Computed properties of NbW2CN2 (Amm2)

The starting structure is that of WN (P-6m2), with 1/3 of the W replaced by Nb and 1/3 of the N replaced by C in one ordered arrangement.

Structure relaxed by PBEsol in our DFT code. Relaxed separately: the machine-learned potential PET-OMAD-S.

Computing times, on virtual CPUs of a shared Intel Xeon (Granite Rapids) server
Method | k-points | One run
PBEsol (our DFT code) | 14×14×14 | 4.8 min on 1 CPU
r2SCAN (our DFT code) | 14×14×14 | 5.1 min on 2 CPUs
PET-OMAD-S | n/a | under 1 s on 1 CPU
One run is the wall time to compute the 6-atom cell from scratch, at fixed geometry with those k-points, plus any analysis of its bands, orbitals and charges, which differs between methods.

The density of states is a broadened average over interpolated bands, and can be 20% or more from the value at the Fermi level itself. The formation energy's elemental references include diamond-cubic C.

The crystal is orthorhombic (Amm2). Its primitive cell in extended XYZ format, in Å:
6
Lattice="2.8409 0 0 0 1.4495 7.5449 0 -1.4495 7.5449" pbc="T T T"
C 0 0 6.625
N 0 0 11.738
N 0 0 1.735
Nb 1.42 0 15.086
W 1.42 0 5.017
W 1.42 0 10.098

At 0 K, PET-OMAD-S finds no imaginary vibration in a supercell of 24 atoms.

Method | Formation energy (eV/atom) | Volume per atom (Å³) | Bulk modulus (GPa) | Density of states at E_F (states/eV per atom)
PBEsol | −0.543 | 10.36 | n/a | 0.35
PET-OMAD-S | −0.524 | 10.39 | 342 | n/a

It has no band gap in PBEsol, and the states at the Fermi level are mainly W d and Nb d. Local-orbital PBEsol in the program SIESTA disagrees on the formation energy, giving −0.694 eV/atom.